Relaxed structures from a DFT study of Sb on P's site in AlP (F-43m)

They can include metastable forms and reference structures, such as a clean host or a free molecule. Learned potentials proposed many of the starting structures, and made any amorphous part.

A periodic cell (Al27P26Sb), relaxed in r2SCAN:
54
Lattice="-8.2175 0 8.2175 0 8.2175 8.2175 -8.2175 8.2175 0" pbc="T T T"
Al -5.474 2.744 2.743
Al -0.106 2.849 2.846
Al -5.365 8.108 2.849
P -4.104 4.114 4.11
P -6.853 6.826 4.135
P -9.611 9.58 4.135
Al -10.955 5.479 5.479
Al -5.478 5.477 5.478
Al -8.211 8.22 5.486
Al -10.953 10.956 5.478
Al -5.477 10.954 5.484
P -6.859 4.137 6.822
P -9.584 6.85 6.847
P -4.104 6.849 6.843
P -12.297 9.582 6.82
P -9.587 12.332 6.846
P -6.844 9.59 6.853
Al -5.367 2.851 8.108
Al -0.109 8.11 8.105
Al -8.211 5.487 8.221
Al -10.946 8.219 8.219
Al -5.471 8.214 8.214
Al -8.218 10.96 8.213
Al -2.744 10.953 8.219
Al -10.954 13.696 8.218
Al -5.476 13.691 8.219
P -9.61 4.138 9.574
P -12.297 6.825 9.579
P -6.845 6.857 9.588
Sb -15.062 9.587 9.585
P -9.581 9.591 9.585
P -4.112 9.591 9.588
P -6.845 12.326 9.584
P -12.295 12.355 9.598
P -9.611 15.041 9.595
Al -10.953 5.478 10.955
Al -5.477 5.484 10.953
Al -8.22 8.214 10.959
Al -2.744 8.219 10.953
Al -10.947 10.953 10.956
Al -8.211 13.689 10.954
P -9.587 6.849 12.328
P -6.845 9.588 12.32
P -9.586 12.331 12.326
P -12.323 15.067 12.325
P -12.299 9.598 12.352
P -15.052 12.355 12.351
Al -10.953 8.22 13.695
Al -5.477 8.219 13.688
Al -8.212 10.954 13.686
Al -16.431 13.695 13.695
P -9.609 9.602 15.038
P -15.055 15.043 15.039
P -12.323 12.329 15.064

A periodic cell (Al27P26Sb, charge +2, atomic moments summing to 1 μB), relaxed in r2SCAN:
54
Lattice="-8.2175 0 8.2175 0 8.2175 8.2175 -8.2175 8.2175 0" pbc="T T T"
Al -5.481 5.465 0.016
Al -8.196 5.465 2.734
Al -2.74 5.478 2.752
Al -0.17 2.906 2.889
Al -5.307 8.101 2.909
P -4.11 4.102 4.105
P -6.854 6.828 4.131
P -9.608 9.549 4.135
Al -2.736 2.761 5.478
Al -10.954 5.483 5.479
Al -5.466 5.478 5.477
Al -0.012 5.477 5.478
Al -8.196 8.217 5.507
Al -2.737 8.202 5.477
Al -5.47 10.947 5.513
P -6.881 4.133 6.817
P -9.588 6.851 6.845
P -12.298 9.549 6.822
P -4.109 6.845 6.853
P -6.841 9.586 6.859
P -9.575 12.318 6.856
Al -5.326 2.906 8.041
Al -0.176 8.108 8.032
Al -8.212 5.508 8.221
Al -2.734 5.477 8.199
Al -10.925 8.218 8.235
Al -5.477 8.216 8.221
Al -8.204 10.95 8.227
Al -2.774 10.955 8.215
P -9.615 4.132 9.55
P -12.3 6.827 9.575
P -6.846 6.854 9.586
Sb -15.053 9.549 9.598
P -9.572 9.587 9.589
P -4.117 9.589 9.583
P -12.3 12.337 9.621
P -6.843 12.322 9.588
P -9.597 15.05 9.607
Al -5.483 5.503 10.949
Al -2.769 8.221 10.943
Al -8.211 8.217 10.953
Al -10.918 10.946 10.962
Al -5.481 10.953 10.951
P -9.578 6.846 12.322
P -6.85 9.59 12.314
P -15.03 12.337 12.349
P -9.585 12.345 12.322
P -12.323 15.062 12.326
P -12.279 9.616 12.369
Al -5.49 8.22 13.661
Al -8.217 10.956 13.659
P -9.632 9.625 15.017
P -15.043 15.048 15.049
P -12.327 12.344 15.064

A periodic cell (Al27P26Sb, charge +4), relaxed in r2SCAN:
54
Lattice="-8.2175 0 8.2175 0 8.2175 8.2175 -8.2175 8.2175 0" pbc="T T T"
Al -5.483 5.464 0.025
Al -8.185 5.465 2.733
Al -2.746 5.485 2.763
Al -0.223 2.938 2.924
Al -5.27 8.102 2.947
P -4.11 4.096 4.108
P -6.859 6.832 4.13
P -9.61 9.518 4.137
Al -2.735 2.773 5.477
Al -10.953 5.486 5.478
Al -5.458 5.482 5.476
Al -0.026 5.478 5.479
Al -8.191 8.219 5.527
Al -2.738 8.205 5.477
Al -5.469 10.947 5.537
P -6.897 4.123 6.817
P -9.588 6.841 6.843
P -12.295 9.516 6.821
P -4.112 6.848 6.859
P -6.839 9.582 6.867
P -9.567 12.307 6.862
Al -5.289 2.936 7.989
Al -0.222 8.105 7.983
Al -8.211 5.518 8.223
Al -2.73 5.48 8.181
Al -10.903 8.221 8.241
Al -5.484 8.221 8.23
Al -8.192 10.949 8.237
Al -2.801 10.96 8.215
P -9.621 4.126 9.535
P -12.302 6.833 9.566
P -6.846 6.848 9.586
Sb -15.05 9.523 9.603
P -9.56 9.584 9.59
P -4.126 9.589 9.584
P -12.3 12.315 9.636
P -6.84 12.319 9.591
P -9.588 15.057 9.623
Al -5.49 5.505 10.941
Al -8.203 8.221 10.947
Al -2.795 8.222 10.939
Al -5.485 10.953 10.949
Al -10.89 10.945 10.964
P -9.573 6.847 12.32
P -6.85 9.589 12.309
P -15.018 12.316 12.346
P -9.583 12.354 12.318
P -12.326 15.045 12.323
P -12.27 9.634 12.376
Al -5.494 8.22 13.636
Al -8.218 10.961 13.633
P -9.644 9.649 15.007
P -12.331 12.353 15.063
P -15.03 15.053 15.058

A periodic cell (Al27P26Sb, charge +1, atomic moments summing to 0.5 μB), relaxed in r2SCAN:
54
Lattice="-8.2175 0 8.2175 0 8.2175 8.2175 -8.2175 8.2175 0" pbc="T T T"
Al -2.739 5.477 2.738
Al -0.112 2.909 2.844
Al -5.35 8.097 2.864
P -4.108 4.099 4.101
P -6.859 6.815 4.128
P -9.592 9.566 4.112
Al -2.737 2.752 5.474
Al -10.956 5.482 5.475
Al -5.473 5.477 5.469
Al -0.003 5.474 5.472
Al -8.198 8.22 5.489
Al -5.47 10.949 5.487
P -6.878 4.139 6.809
P -4.106 6.838 6.839
P -9.591 6.86 6.837
P -12.317 9.566 6.835
P -6.838 9.588 6.849
P -9.583 12.315 6.846
Al -5.369 2.91 8.096
Al -0.132 8.098 8.077
Al -8.216 5.509 8.212
Al -2.739 5.473 8.207
Al -10.941 8.22 8.229
Al -5.47 8.213 8.21
Al -8.211 10.949 8.216
Al -2.751 10.949 8.207
Al -5.479 13.683 8.216
P -9.615 4.139 9.551
P -12.299 6.816 9.571
P -6.845 6.858 9.583
Sb -15.069 9.549 9.578
P -9.58 9.588 9.587
P -4.113 9.589 9.577
P -6.844 12.319 9.58
P -12.299 12.351 9.61
P -9.613 15.028 9.591
Al -2.749 8.22 10.933
Al -8.211 13.68 10.947
Al -5.474 5.506 10.952
Al -8.219 8.215 10.955
Al -10.942 10.947 10.957
Al -5.48 10.951 10.951
P -9.585 6.839 12.32
P -12.298 9.595 12.349
P -6.851 9.586 12.315
P -9.591 12.332 12.322
P -15.035 12.353 12.348
P -12.317 15.077 12.324
Al -10.957 8.21 13.687
Al -5.491 8.219 13.676
Al -8.222 10.949 13.672
P -9.62 9.598 15.024
P -15.054 15.03 15.03
P -12.323 12.33 15.058

A periodic cell (Al27P26Sb, charge +3, atomic moments summing to 0.5 μB), relaxed in r2SCAN:
54
Lattice="-8.2175 0 8.2175 0 8.2175 8.2175 -8.2175 8.2175 0" pbc="T T T"
Al -5.482 5.467 0.017
Al -8.195 5.467 2.734
Al -2.741 5.482 2.757
Al -0.18 2.937 2.899
Al -5.298 8.104 2.919
P -4.111 4.093 4.105
P -6.856 6.821 4.132
P -9.599 9.533 4.125
Al -2.736 2.77 5.478
Al -10.954 5.489 5.478
Al -5.461 5.481 5.476
Al -0.016 5.48 5.48
Al -8.19 8.219 5.512
Al -2.737 8.208 5.478
Al -5.47 10.949 5.519
P -6.889 4.129 6.816
P -9.59 6.85 6.842
P -12.307 9.534 6.831
P -4.109 6.84 6.853
P -6.839 9.582 6.861
P -9.572 12.307 6.857
Al -5.317 2.937 8.031
Al -0.184 8.11 8.024
Al -8.213 5.519 8.22
Al -2.731 5.48 8.193
Al -10.92 8.221 8.241
Al -5.477 8.219 8.222
Al -8.199 10.95 8.231
Al -2.78 10.957 8.213
P -9.617 4.129 9.542
P -12.299 6.821 9.573
P -6.846 6.852 9.586
Sb -15.055 9.533 9.598
P -9.569 9.584 9.591
P -4.119 9.586 9.582
P -12.299 12.332 9.628
P -6.842 12.319 9.589
P -9.599 15.042 9.61
Al -5.484 5.512 10.949
Al -2.775 8.221 10.936
Al -5.482 10.953 10.949
Al -8.21 8.22 10.953
Al -10.911 10.948 10.963
P -9.578 6.841 12.322
P -6.851 9.587 12.313
P -9.586 12.343 12.322
P -12.323 15.06 12.327
P -12.277 9.618 12.372
P -15.024 12.332 12.351
Al -5.497 8.221 13.656
Al -8.219 10.957 13.652
P -9.634 9.627 15.015
P -15.042 15.04 15.048
P -12.327 12.343 15.063

A periodic cell (Al64P63Sb), relaxed in r2SCAN:
128
Lattice="-10.9567 0 10.9567 0 10.9567 10.9567 -10.9567 10.9567 0" pbc="T T T"
Al -5.477 5.48 0
Al -5.48 2.742 2.742
Al -8.215 5.478 2.742
Al -2.756 5.496 2.739
Al -5.461 8.2 2.739
Al -0.116 2.855 2.855
Al -8.102 10.841 2.856
P -4.109 4.113 4.111
P -6.846 6.849 4.111
P -9.592 9.551 4.146
P -12.363 12.323 4.146
Al -5.478 0.001 5.479
Al -8.215 2.742 5.477
Al -2.757 2.739 5.496
Al -10.957 5.479 5.48
Al -5.48 5.478 5.478
Al 0 5.496 5.496
Al -13.697 8.217 5.479
Al -8.218 8.2 5.496
Al -2.739 8.218 5.479
Al -10.956 10.958 5.488
Al -5.461 10.958 5.496
Al -8.22 13.693 5.488
P -6.845 4.113 6.848
P -9.589 6.849 6.848
P -4.11 6.848 6.847
P -6.845 9.585 6.848
P -15.065 12.325 6.848
P -12.33 15.07 6.848
P -12.328 9.586 6.851
P -9.588 12.327 6.856
Al -5.461 2.739 8.2
Al -13.697 5.48 8.217
Al -8.218 5.495 8.201
Al -2.739 5.479 8.219
Al -16.435 8.218 8.217
Al -10.957 8.217 8.218
Al -5.478 8.219 8.218
Al 0.001 8.2 8.201
Al -13.696 10.957 8.217
Al -8.215 10.954 8.219
Al -2.756 10.958 8.201
Al -10.96 13.699 8.219
Al -5.478 13.696 8.217
Al -8.217 16.435 8.217
P -9.593 4.146 9.55
P -6.845 6.849 9.584
P -12.327 6.851 9.586
P -15.062 9.586 9.586
P -9.588 9.588 9.587
P -4.108 9.586 9.585
P -17.768 12.323 9.551
P -12.327 12.327 9.587
P -6.848 12.328 9.586
P -15.065 15.07 9.584
P -9.587 15.067 9.586
P -12.329 17.806 9.585
Al -8.101 2.856 10.84
Al -0.118 10.841 10.84
Al -10.954 5.487 10.959
Al -5.461 5.496 10.957
Al -13.696 8.216 10.957
Al -8.214 8.219 10.954
Al -2.757 8.2 10.958
Al -16.426 10.958 10.958
Al -10.957 10.957 10.957
Al -5.48 10.953 10.954
Al -13.695 13.699 10.954
Al -8.217 13.696 10.957
Al -2.75 13.694 10.959
Al -10.96 16.433 10.954
Al -8.219 19.166 10.959
P -12.363 4.146 12.321
P -15.065 6.849 12.324
P -9.587 6.857 12.327
P -17.768 9.551 12.322
P -12.327 9.588 12.326
P -6.848 9.587 12.327
Sb -20.545 12.327 12.325
P -15.059 12.326 12.325
P -9.587 12.328 12.327
P -4.117 12.326 12.327
P -17.768 15.103 12.332
P -12.327 15.067 12.327
P -6.848 15.068 12.326
P -15.066 17.805 12.329
P -9.588 17.799 12.325
P -12.364 20.508 12.332
Al -8.22 5.487 13.694
Al -10.96 8.219 13.699
Al -5.478 8.216 13.696
Al -13.695 10.954 13.699
Al -8.218 10.957 13.696
Al -2.748 10.959 13.695
Al -16.426 13.693 13.694
Al -10.957 13.696 13.696
Al -13.697 16.435 13.697
Al -10.955 19.165 13.694
P -12.33 6.849 15.069
P -15.066 9.585 15.069
P -9.587 9.587 15.066
P -17.769 12.332 15.102
P -12.327 12.328 15.066
P -6.848 12.327 15.066
P -20.539 15.103 15.102
P -15.064 15.068 15.067
P -9.588 15.068 15.066
P -17.804 17.807 15.066
P -12.328 17.803 15.067
P -15.069 20.544 15.067
Al -10.96 10.954 16.433
Al -13.697 13.696 16.436
Al -16.435 16.435 16.436
Al -19.174 19.173 16.436
P -12.329 9.586 17.805
P -15.066 12.33 17.805
P -9.587 12.326 17.797
P -17.803 15.067 17.807
P -12.328 15.068 17.802
P -20.541 17.805 17.805
P -15.066 17.806 17.805
P -17.804 20.544 17.801
Al -8.219 10.959 19.165
Al -10.954 13.694 19.164
P -12.363 12.334 20.507
P -15.068 15.068 20.542
P -17.804 17.803 20.542
P -20.539 20.509 20.507

A periodic cell (Al64P63Sb, charge +2, atomic moments summing to 1 μB), relaxed in r2SCAN:
128
Lattice="-10.9567 0 10.9567 0 10.9567 10.9567 -10.9567 10.9567 0" pbc="T T T"
Al -8.213 5.473 2.743
Al -2.768 5.501 2.75
Al -10.944 8.204 2.738
Al -5.453 8.196 2.756
Al -0.162 2.884 2.885
Al -8.056 10.841 2.902
P -4.112 4.104 4.11
P -6.844 6.844 4.113
P -9.59 9.556 4.149
P -12.362 12.302 4.147
Al -2.764 2.753 5.505
Al -10.954 5.48 5.472
Al -5.479 5.477 5.479
Al -0.013 5.497 5.504
Al -13.695 8.221 5.479
Al -8.202 8.195 5.506
Al -2.739 8.211 5.48
Al -5.443 10.948 5.515
Al -10.947 10.956 5.509
Al -8.21 13.691 5.514
P -6.848 4.104 6.846
P -9.595 6.848 6.848
P -15.065 12.308 6.849
P -4.105 6.838 6.852
P -12.328 9.583 6.854
P -6.842 9.583 6.854
P -9.582 12.324 6.863
P -12.323 15.058 6.854
Al -5.453 2.753 8.193
Al -13.7 5.485 8.214
Al -8.209 5.5 8.19
Al -16.435 8.221 8.218
Al -10.953 8.22 8.223
Al -5.477 8.211 8.218
Al -0.014 8.198 8.195
Al -2.773 10.949 8.184
Al -13.687 10.957 8.228
Al -8.21 10.952 8.229
Al -10.953 13.694 8.232
Al -5.482 13.695 8.222
Al -13.693 16.432 8.222
Al -8.218 16.434 8.229
P -9.609 4.138 9.551
P -6.85 6.842 9.59
P -12.331 6.853 9.583
P -15.06 9.584 9.586
P -9.587 9.587 9.589
P -4.111 9.585 9.586
P -17.768 12.301 9.552
P -12.322 12.324 9.592
P -6.848 12.327 9.589
P -15.06 15.058 9.591
P -9.584 15.065 9.592
P -12.323 17.802 9.59
Al -8.074 2.883 10.792
Al -0.165 10.848 10.786
Al -5.454 5.496 10.944
Al -2.76 8.199 10.941
Al -10.958 5.508 10.957
Al -13.692 8.221 10.96
Al -8.216 8.226 10.955
Al -16.405 10.957 10.968
Al -10.952 10.958 10.961
Al -5.489 10.953 10.953
Al -13.681 13.694 10.961
Al -8.218 13.694 10.961
Al -2.779 13.697 10.951
Al -10.954 16.428 10.959
Al -5.485 16.436 10.959
Al -8.219 19.16 10.969
P -12.363 4.138 12.306
P -15.066 6.848 12.318
P -9.589 6.858 12.325
P -17.766 9.556 12.323
P -12.325 9.587 12.326
P -6.85 9.587 12.327
Sb -20.536 12.308 12.338
P -15.051 12.325 12.331
P -9.586 12.326 12.328
P -4.124 12.327 12.323
P -17.778 15.083 12.347
P -12.322 15.065 12.329
P -6.85 15.067 12.326
P -15.063 17.803 12.339
P -9.585 17.797 12.329
P -12.352 20.523 12.34
Al -8.223 5.505 13.693
Al -10.96 8.226 13.698
Al -5.486 8.221 13.694
Al -13.685 10.952 13.703
Al -8.221 10.958 13.693
Al -2.774 10.961 13.69
Al -16.4 13.69 13.704
Al -10.953 13.695 13.696
Al -5.491 13.697 13.696
Al -13.684 16.434 13.697
P -12.324 6.842 15.064
P -15.06 9.584 15.071
P -9.587 9.586 15.064
P -17.746 12.342 15.125
P -12.325 12.328 15.066
P -6.851 12.325 15.063
P -20.525 15.085 15.096
P -15.057 15.076 15.071
P -9.588 15.067 15.064
P -17.803 17.806 15.068
P -12.326 17.81 15.067
P -15.072 20.539 15.067
Al -8.221 8.22 16.428
Al -10.961 10.953 16.424
Al -5.486 10.957 16.427
Al -13.692 13.696 16.432
Al -8.218 13.698 16.422
Al -16.432 16.439 16.438
P -12.328 9.585 17.802
P -15.065 12.338 17.806
P -9.591 12.327 17.789
P -17.799 15.076 17.814
P -12.334 15.078 17.794
P -20.533 17.803 17.807
P -15.066 17.811 17.804
P -17.803 20.538 17.797
Al -8.223 10.96 19.138
Al -10.963 13.698 19.134
P -12.382 12.35 20.488
P -15.076 15.077 20.537
P -17.803 17.809 20.544
P -20.53 20.521 20.515

A periodic cell (Al64P63Sb, charge +1, atomic moments summing to 0.5 μB), relaxed in r2SCAN:
128
Lattice="-10.9567 0 10.9567 0 10.9567 10.9567 -10.9567 10.9567 0" pbc="T T T"
Al -2.762 5.503 2.742
Al -5.458 8.191 2.747
Al -0.117 2.905 2.858
Al -8.084 10.83 2.876
P -4.109 4.105 4.104
P -6.846 6.838 4.111
P -9.591 9.541 4.148
P -12.341 12.311 4.122
Al -2.751 2.751 5.489
Al -5.479 5.472 5.478
Al -0.003 5.504 5.502
Al -13.695 8.222 5.478
Al -8.211 8.191 5.5
Al -2.742 8.214 5.48
Al -10.942 10.956 5.493
Al -5.455 10.951 5.502
Al -8.211 13.692 5.498
P -6.852 4.105 6.847
P -9.595 6.847 6.848
P -4.109 6.836 6.848
P -12.327 9.591 6.848
P -6.844 9.579 6.847
P -15.066 12.317 6.848
P -12.323 15.061 6.848
P -9.582 12.326 6.856
Al -5.468 2.752 8.205
Al -13.698 5.485 8.215
Al -8.216 5.503 8.194
Al -16.436 8.223 8.218
Al -10.954 8.225 8.216
Al -5.477 8.214 8.215
Al -0.008 8.191 8.196
Al -13.69 10.958 8.224
Al -8.209 10.952 8.22
Al -2.763 10.951 8.193
Al -10.954 13.695 8.224
Al -13.696 16.428 8.218
Al -8.216 16.434 8.219
P -9.607 4.15 9.548
P -6.847 6.845 9.585
P -12.333 6.863 9.581
P -15.066 9.591 9.587
P -9.586 9.59 9.586
P -4.11 9.579 9.582
P -17.792 12.311 9.572
P -12.324 12.327 9.59
P -6.846 12.327 9.585
P -15.067 15.06 9.591
P -9.584 15.065 9.586
P -12.33 17.794 9.584
Al -8.102 2.905 10.837
Al -0.135 10.83 10.819
Al -2.76 8.191 10.948
Al -5.482 10.951 10.948
Al -10.96 5.512 10.953
Al -5.456 5.503 10.953
Al -13.697 8.225 10.959
Al -8.213 8.225 10.952
Al -16.422 10.957 10.972
Al -10.954 10.958 10.959
Al -13.69 13.694 10.96
Al -8.217 13.694 10.956
Al -2.758 13.691 10.95
Al -10.959 16.426 10.955
Al -5.48 16.435 10.956
Al -8.222 19.158 10.959
P -12.364 4.149 12.308
P -15.065 6.847 12.319
P -9.588 6.862 12.326
P -17.767 9.542 12.323
P -12.327 9.59 12.328
P -6.847 9.589 12.325
Sb -20.544 12.296 12.327
P -15.059 12.326 12.332
P -9.587 12.328 12.327
P -4.118 12.325 12.32
P -17.768 15.106 12.345
P -12.327 15.064 12.329
P -6.848 15.065 12.323
P -15.066 17.803 12.334
P -9.588 17.793 12.325
P -12.365 20.499 12.329
Al -8.215 5.513 13.699
Al -10.961 8.225 13.7
Al -5.476 8.224 13.694
Al -13.694 10.952 13.704
Al -8.22 10.957 13.694
Al -2.754 10.957 13.68
Al -16.418 13.692 13.703
Al -10.957 13.694 13.696
Al -5.485 13.695 13.692
Al -13.694 16.433 13.697
Al -8.216 16.428 13.697
Al -10.954 19.158 13.692
P -12.329 6.845 15.067
P -15.066 9.579 15.07
P -9.588 9.589 15.066
P -17.762 12.331 15.11
P -12.329 12.327 15.067
P -6.85 12.326 15.063
P -20.525 15.107 15.104
P -15.063 15.071 15.071
P -9.59 15.065 15.065
P -17.798 17.819 15.072
P -12.33 17.803 15.068
P -15.065 20.548 15.065
Al -8.22 8.224 16.437
Al -10.965 10.951 16.431
Al -5.484 10.958 16.429
Al -13.697 13.696 16.436
Al -8.221 13.695 16.428
Al -16.433 16.442 16.438
Al -10.958 16.435 16.433
P -12.331 9.579 17.803
P -15.066 12.33 17.804
P -9.594 12.326 17.794
P -17.799 15.071 17.808
P -12.332 15.071 17.801
P -20.536 17.803 17.804
P -15.066 17.812 17.805
P -17.805 20.548 17.804
Al -8.234 10.956 19.159
Al -16.434 13.696 19.173
Al -10.964 13.692 19.154
P -12.37 12.331 20.499
P -15.068 15.071 20.539
P -17.801 17.803 20.541
P -20.541 20.498 20.504

A periodic cell (Al27P26Sb, charge +2), relaxed in HSE06:
54
Lattice="-8.2175 0 8.2175 0 8.2175 8.2175 -8.2175 8.2175 0" pbc="T T T"
Al -8.194 5.46 2.736
Al -2.74 5.48 2.756
Al -0.199 2.937 2.915
Al -5.282 8.081 2.938
P -4.109 4.104 4.104
P -6.856 6.826 4.136
P -9.607 9.538 4.135
Al -2.737 2.77 5.477
Al -10.954 5.48 5.478
Al -5.46 5.478 5.476
Al -0.019 5.478 5.479
Al -8.192 8.211 5.517
Al -2.737 8.197 5.477
Al -5.468 10.945 5.518
P -6.886 4.138 6.811
P -9.589 6.849 6.843
P -12.298 9.539 6.823
P -4.109 6.846 6.852
P -6.84 9.589 6.861
P -9.575 12.317 6.855
Al -5.303 2.937 8.011
Al -0.205 8.091 8.003
Al -8.212 5.512 8.219
Al -2.733 5.478 8.191
Al -10.917 8.213 8.239
Al -5.477 8.215 8.22
Al -8.204 10.949 8.227
Al -2.78 10.954 8.212
Al -5.48 13.678 8.235
P -9.619 4.136 9.546
P -12.299 6.828 9.574
P -6.847 6.857 9.585
Sb -15.041 9.524 9.607
P -9.571 9.589 9.591
P -4.12 9.591 9.582
P -12.3 12.338 9.624
P -6.843 12.321 9.588
P -9.599 15.051 9.612
Al -5.484 5.511 10.949
Al -2.779 8.219 10.941
Al -8.213 8.215 10.954
Al -10.912 10.945 10.965
Al -5.479 10.953 10.952
P -9.579 6.846 12.322
P -6.849 9.591 12.311
P -9.584 12.348 12.321
P -12.322 15.061 12.327
P -12.273 9.621 12.376
P -15.026 12.339 12.351
Al -5.491 8.218 13.652
Al -8.219 10.954 13.652
P -9.639 9.631 15.01
P -15.04 15.05 15.048
P -12.328 12.347 15.065

A periodic cell (Al27P26Sb), relaxed in HSE06:
54
Lattice="-8.2175 0 8.2175 0 8.2175 8.2175 -8.2175 8.2175 0" pbc="T T T"
Al -2.739 2.738 0
Al -2.74 0.001 2.738
Al -5.473 2.738 2.738
Al -0.098 2.842 2.84
Al -5.37 8.115 2.843
P -4.106 4.112 4.109
P -6.849 6.827 4.13
P -9.609 9.586 4.133
Al -8.214 2.736 5.478
Al -10.951 5.477 5.477
Al -5.476 5.481 5.477
Al -8.212 8.218 5.481
Al -2.738 8.217 5.477
Al -10.954 10.954 5.477
Al -5.477 10.954 5.482
P -6.849 4.137 6.822
P -9.585 6.852 6.848
P -4.106 6.85 6.85
P -12.299 9.585 6.821
P -6.847 9.59 6.848
P -9.585 12.33 6.845
Al -5.375 2.84 8.115
Al -0.099 8.117 8.112
Al -8.213 5.48 8.217
Al -10.95 8.22 8.22
Al -5.476 8.217 8.216
Al -8.216 10.958 8.217
Al -10.953 13.694 8.22
Al -5.479 13.691 8.22
P -9.61 4.137 9.582
P -12.3 6.827 9.582
P -6.846 6.85 9.584
Sb -15.062 9.589 9.588
P -9.582 9.59 9.587
P -4.104 9.589 9.585
P -6.846 12.327 9.589
P -12.302 12.355 9.591
P -9.609 15.047 9.588
Al -10.956 5.479 10.955
Al -5.478 5.483 10.956
Al -8.213 8.216 10.957
Al -10.951 10.955 10.953
Al -8.214 13.694 10.953
P -9.584 6.851 12.325
P -12.299 9.596 12.349
P -6.847 9.594 12.324
P -9.582 12.326 12.324
P -15.057 12.353 12.35
P -12.324 15.069 12.327
Al -5.48 8.221 13.69
Al -16.429 13.696 13.695
P -9.611 9.593 15.041
P -15.058 15.045 15.04
P -12.325 12.331 15.065

A periodic cell (Al27P26Sb, charge +1, net moment 1 μB), relaxed in HSE06:
54
Lattice="-8.2175 0 8.2175 0 8.2175 8.2175 -8.2175 8.2175 0" pbc="T T T"
Al -2.738 5.477 2.748
Al -0.106 2.938 2.85
Al -5.333 8.085 2.877
P -4.115 4.1 4.103
P -6.854 6.817 4.133
P -9.585 9.575 4.111
Al -2.731 2.767 5.473
Al -10.952 5.483 5.475
Al -5.471 5.478 5.476
Al -0.005 5.476 5.479
Al -8.194 8.221 5.489
Al -2.739 8.205 5.479
Al -5.466 10.951 5.491
P -6.876 4.142 6.816
P -9.589 6.867 6.838
P -12.318 9.572 6.841
P -6.837 9.593 6.849
P -4.111 6.843 6.851
P -9.578 12.317 6.856
Al -5.354 2.931 8.089
Al -0.13 8.089 8.07
Al -8.218 5.512 8.214
Al -2.734 5.478 8.21
Al -10.941 8.216 8.235
Al -5.474 8.22 8.217
Al -8.208 10.945 8.224
Al -2.747 10.951 8.207
Al -5.478 13.682 8.22
P -9.617 4.149 9.558
P -12.296 6.815 9.579
P -6.845 6.861 9.586
Sb -15.066 9.536 9.592
P -9.584 9.589 9.592
P -4.106 9.594 9.579
P -6.843 12.321 9.584
P -12.296 12.358 9.615
P -9.608 15.035 9.593
Al -2.743 8.223 10.934
Al -5.482 10.945 10.95
Al -8.207 13.681 10.949
Al -5.472 5.514 10.958
Al -8.217 8.216 10.958
Al -10.94 10.946 10.965
P -9.585 6.846 12.326
P -6.851 9.589 12.323
P -9.585 12.335 12.324
P -12.312 15.085 12.327
P -12.292 9.594 12.358
P -15.032 12.367 12.359
Al -5.491 8.216 13.679
Al -8.224 10.947 13.679
P -9.616 9.595 15.031
P -15.054 15.032 15.034
P -12.32 12.337 15.062

A periodic cell (Al27P26Sb, charge +4), relaxed in HSE06:
54
Lattice="-8.2175 0 8.2175 0 8.2175 8.2175 -8.2175 8.2175 0" pbc="T T T"
Al -8.179 5.448 2.736
Al -2.747 5.485 2.765
Al -0.266 2.997 2.963
Al -5.241 8.078 2.978
P -4.111 4.098 4.104
P -6.861 6.832 4.13
P -9.596 9.511 4.126
Al -2.737 2.786 5.477
Al -10.953 5.486 5.478
Al -5.456 5.479 5.475
Al -0.035 5.48 5.482
Al -8.182 8.213 5.538
Al -2.736 8.204 5.479
Al -5.467 10.939 5.547
P -6.909 4.123 6.816
P -9.589 6.845 6.845
P -12.306 9.511 6.834
P -4.11 6.845 6.852
P -6.838 9.583 6.87
P -9.569 12.309 6.862
Al -5.25 2.998 7.941
Al -0.258 8.078 7.937
Al -8.208 5.53 8.226
Al -2.729 5.482 8.172
Al -10.895 8.218 8.25
Al -5.481 8.215 8.226
Al -8.192 10.942 8.237
Al -2.808 10.951 8.214
Al -5.482 13.665 8.245
P -9.619 4.124 9.523
P -12.305 6.834 9.562
P -6.849 6.86 9.585
Sb -15.052 9.465 9.623
P -9.56 9.588 9.591
P -4.129 9.589 9.581
P -6.841 12.317 9.589
P -9.576 15.066 9.632
P -12.31 12.311 9.651
Al -5.495 5.526 10.941
Al -2.804 8.223 10.934
Al -5.485 10.949 10.945
Al -8.207 8.218 10.95
Al -10.882 10.936 10.969
P -9.577 6.845 12.321
P -6.85 9.591 12.303
P -15.006 12.314 12.342
P -9.584 12.358 12.319
P -12.324 15.052 12.323
P -12.267 9.637 12.381
Al -5.498 8.221 13.625
Al -8.218 10.953 13.624
P -9.644 9.655 15.003
P -12.329 12.355 15.064
P -15.02 15.058 15.061

A periodic cell (Al27P26Sb, charge +3, net moment 1 μB), relaxed in HSE06:
54
Lattice="-8.2175 0 8.2175 0 8.2175 8.2175 -8.2175 8.2175 0" pbc="T T T"
Al -5.482 5.463 0.018
Al -8.193 5.462 2.733
Al -2.745 5.485 2.76
Al -0.208 2.963 2.925
Al -5.277 8.086 2.944
P -4.11 4.093 4.104
P -6.859 6.821 4.135
P -9.599 9.526 4.126
Al -2.736 2.776 5.478
Al -10.955 5.487 5.478
Al -5.456 5.483 5.472
Al -0.021 5.482 5.484
Al -8.187 8.216 5.519
Al -2.737 8.199 5.477
Al -5.467 10.949 5.521
P -6.889 4.135 6.81
P -9.591 6.849 6.841
P -12.307 9.527 6.832
P -4.109 6.838 6.852
P -6.837 9.585 6.863
P -9.574 12.307 6.856
Al -5.293 2.963 8.003
Al -0.21 8.095 7.998
Al -8.214 5.522 8.218
Al -2.728 5.482 8.189
Al -10.914 8.218 8.243
Al -5.476 8.217 8.22
Al -8.202 10.948 8.229
Al -2.783 10.956 8.212
P -9.62 4.133 9.542
P -12.3 6.824 9.571
P -6.847 6.853 9.585
Sb -15.044 9.504 9.605
P -9.569 9.585 9.594
P -4.121 9.587 9.58
P -12.3 12.335 9.629
P -6.843 12.314 9.588
P -9.598 15.047 9.614
Al -2.781 8.221 10.936
Al -5.482 10.951 10.95
Al -5.482 5.519 10.951
Al -8.212 8.217 10.954
Al -10.909 10.949 10.965
P -9.578 6.838 12.322
P -6.852 9.587 12.311
P -9.584 12.346 12.322
P -12.321 15.062 12.328
P -12.27 9.62 12.378
P -15.022 12.336 12.35
Al -5.496 8.22 13.65
Al -8.219 10.957 13.649
P -9.642 9.63 15.007
P -15.038 15.045 15.048
P -12.328 12.344 15.065
